Relaxed structures: TiYO3

Hydrostatic pressure was applied to TiYO3. The atoms and the lattice relaxed at each pressure.

TiYO3 (P3m1), at 5 GPa, spin-polarized, relaxed in PBE (VASP):
{"group": "P3m1", "cell": {"a": 3.468, "c": 5.599}, "sites": [["O", "1a", 0, 0, 0.3184], ["O", "1b", "1/3", "2/3", 0.0041], ["O", "1c", "2/3", "1/3", 0.6276], ["Ti", "1c", "2/3", "1/3", 0.2681], ["Y", "1a", 0, 0, 0.7818]]}

TiYO3 (P3m1), at 10 GPa, spin-polarized, relaxed in PBE (VASP):
{"group": "P3m1", "cell": {"a": 3.454, "c": 5.475}, "sites": [["O", "1a", 0, 0, 0.3194], ["O", "1b", "1/3", "2/3", 0.0075], ["O", "1c", "2/3", "1/3", 0.6284], ["Ti", "1c", "2/3", "1/3", 0.264], ["Y", "1a", 0, 0, 0.7807]]}

TiYO3 (P3m1), at 20 GPa, spin-polarized, relaxed in PBE (VASP):
{"group": "P3m1", "cell": {"a": 3.429, "c": 5.281}, "sites": [["O", "1a", 0, 0, 0.3191], ["O", "1b", "1/3", "2/3", 0.0118], ["O", "1c", "2/3", "1/3", 0.63], ["Ti", "1c", "2/3", "1/3", 0.2582], ["Y", "1a", 0, 0, 0.7809]]}
